Relaxed structures: Pt2GeSi

The amount of Ga in Pt2GeSi was varied, by putting it in place of one Ge atom in cells of 32 and 16 atoms. In each cell the atoms and the lattice relaxed.

Pt2GeSi (Pmma), relaxed in MS2 (VASP):
{"group": "Pmma", "cell": {"a": 4.881, "b": 4.882, "c": 4.997}, "sites": [["Ge", "2e", 0.25, 0, 0.3345], ["Pt", "2e", 0.25, 0, 0.8296], ["Pt", "2f", 0.25, 0.5, 0.1739], ["Si", "2f", 0.25, 0.5, 0.671]]}

Pt2GeSi (Pmma), relaxed in optB88-vdW (CP2K):
{"group": "Pmma", "cell": {"a": 5.03, "b": 5.039, "c": 5.077}, "sites": [["Ge", "2e", 0.25, 0, 0.3274], ["Pt", "2e", 0.25, 0, 0.8233], ["Pt", "2f", 0.25, 0.5, 0.1819], ["Si", "2f", 0.25, 0.5, 0.6796]]}

Ga substituting for Ge in Pt2GeSi (Pmma), 12.5% Ga, relaxed in PBEsol (VASP):
32
Lattice="4.8891 4.887 5.0167 -4.8891 4.887 -5.0167 -4.889 -4.887 5.0168" pbc="T T T"
Ge -4.889 3.665 -1.669
Si -2.455 6.119 -1.647
Pt -4.889 1.228 -0.859
Pt -2.448 3.665 -0.887
Pt 0 3.665 0.837
Pt -7.328 1.213 0.883
Pt -2.45 1.213 0.883
Pt -4.889 3.665 0.877
Pt -2.45 6.117 0.883
Pt 0 8.552 0.878
Si -7.332 -1.222 1.645
Si -2.446 -1.222 1.645
Si -2.413 3.665 1.65
Ge -4.889 1.221 1.676
Ge 0 1.25 1.68
Ge 0 6.081 1.68
Ge -4.889 -1.222 3.33
Ge -4.889 3.665 3.348
Ga 0 3.665 3.325
Si -2.434 1.232 3.37
Si -2.434 6.099 3.37
Si 2.434 6.099 3.37
Pt -2.441 -1.222 4.13
Pt -2.449 3.665 4.133
Pt 2.449 3.665 4.132
Pt -4.889 -3.671 4.155
Pt -4.889 1.227 4.155
Pt 0 1.215 4.158
Pt -2.439 1.23 5.9
Pt 0 3.665 5.878
Si -2.476 -1.222 6.666
Ge 0 1.223 6.693

Ga substituting for Ge in Pt2GeSi (Pmma), 25% Ga, relaxed in PBEsol (VASP):
16
Lattice="-4.879 -4.8766 0.0001 4.879 -4.8766 -0.0001 0.0001 4.8766 5.0205" pbc="T T T"
Pt 0 -6.096 0.856
Pt -2.439 -3.657 0.882
Pt 2.44 -3.657 0.882
Pt 0 -1.219 0.874
Ge 0 -3.676 1.684
Si -2.461 -1.219 1.652
Si 2.461 -1.219 1.652
Ge 0 1.238 1.684
Ga 0 -6.096 3.335
Ge 0 -1.219 3.333
Si -2.439 -3.657 3.369
Si 2.44 -3.657 3.369
Pt -2.435 -1.219 4.133
Pt 2.435 -1.219 4.133
Pt 0 -3.653 4.161
Pt 0 1.215 4.161

Ga substituting for Ge in Pt2GeSi (Pmma), 25% Ga, relaxed in MS2 (VASP):
16
Lattice="-4.8636 -4.8612 0.0001 4.8636 -4.8612 -0.0001 0.0001 4.8612 5.0044" pbc="T T T"
Pt 0 -6.077 0.846
Pt -2.432 -3.646 0.872
Pt 2.432 -3.646 0.872
Pt 0 -1.215 0.865
Ge 0 -3.656 1.681
Si -2.454 -1.215 1.655
Si 2.454 -1.215 1.655
Ge 0 1.225 1.681
Ga 0 -6.077 3.31
Ge 0 -1.215 3.323
Si -2.432 -3.646 3.354
Si 2.432 -3.646 3.354
Pt -2.428 -1.215 4.131
Pt 2.428 -1.215 4.131
Pt 0 -3.643 4.152
Pt 0 1.212 4.152

Ga substituting for Ge in Pt2GeSi (Pmma), 25% Ga, relaxed in optB88-vdW (CP2K):
16
Lattice="-4.996 -4.9937 0.0001 4.996 -4.9937 -0.0001 0.0001 4.9937 5.1014" pbc="T T T"
Pt 0 -6.242 0.898
Pt -2.498 -3.745 0.926
Pt 2.498 -3.745 0.926
Pt 0 -1.248 0.909
Si -2.521 -1.248 1.647
Si 2.521 -1.248 1.647
Ge 0 -3.765 1.684
Ge 0 1.268 1.684
Ga 0 -6.242 3.416
Ge 0 -1.248 3.416
Si -2.498 -3.745 3.457
Si 2.498 -3.745 3.457
Pt 0 -3.747 4.203
Pt -2.5 -1.248 4.17
Pt 2.5 -1.248 4.17
Pt 0 1.25 4.203
